Computed properties of HfNbTi2N4 (Cmmm)

HfNbTi2N4 was modelled from HfZrTi2N4 (Cmmm; itself made from HfN by substitution) by replacing Zr by Nb.

We optimised the atoms and lattice with plane-wave r2SCAN in our DFT code, keeping the symmetry. We then ran the hybrid HISS (our DFT code) on the result. For comparison we relaxed it with PBEsol (our DFT code) and the machine-learned potential PET-OMAD-S.

Computing times, on virtual CPUs of a shared AMD EPYC server
Method | k-points | One run
r2SCAN (our DFT code) | 7×7×12 | 35 s on 1 CPU
r2SCAN (GPAW) | 7×7×12 | not given
PBEsol (our DFT code) | 7×7×12 | 24 s on 1 CPU
rSCAN (VASP) | 7×7×12 | not given
TM (VASP) | 7×7×12 | not given
HSE06 (our DFT code) | 6×6×10 | 41 s on 4 CPUs
HISS (our DFT code) | 6×6×10 | 48 s on 4 CPUs
PET-OMAD-S | n/a | under 1 s on 1 CPU
One run is the wall time to compute the 8-atom cell from scratch, at fixed geometry with those k-points, plus any analysis of its bands, orbitals and charges, which differs between methods.

HISS tends to make a metal's bands too wide and its moments too large, so a GGA is often nearer to measurement. HISS is a doubly range-separated hybrid on PBE, with exact exchange only at middle range. The density of states is a broadened average over interpolated bands, and can be 20% or more from the value at the Fermi level itself. A review of the runs doubts the density of states from HSE06 (our DFT code) and HISS (our DFT code), as the k-mesh, or the interpolation on it, may be too coarse.

The crystal is orthorhombic (Cmmm). Its primitive cell in POSCAR format:
HfNbTi2N4
1.0
3.0938 -4.3586 0
3.0938 4.3586 0
0 0 3.09
N Ti Nb Hf
4 2 1 1
Direct
0.7498 0.2502 0
0.7481 0.7481 0.5
0.2502 0.7498 0
0.2519 0.2519 0.5
0 0.5 0.5
0.5 0 0.5
0 0 0
0.5 0.5 0

Property | r2SCAN | PBEsol | PET-OMAD-S | HISS
Formation energy (eV/atom) | −1.717 | −1.711 | −1.748 | n/a
Volume per atom (Å³) | 10.42 | 10.21 | 10.22 | n/a
Bulk modulus (GPa) | n/a | 301 | 275 | n/a
Density of states at E_F (states/eV per atom) | 0.42 | 0.41 | n/a | 0.35
Shear modulus (GPa) | n/a | 183 | 150 | n/a
Debye temperature from elasticity (K) | n/a | 702 | 637 | n/a
Highest phonon at Γ (cm⁻¹) | n/a | 634 | 639 | n/a

It has no band gap in r2SCAN, and the states at the Fermi level are mainly Ti d and Nb d. It has none in HSE06 or HISS either.

At 0 K, PBEsol finds an imaginary vibration in a supercell of 128 atoms, which may only come from too few k-points.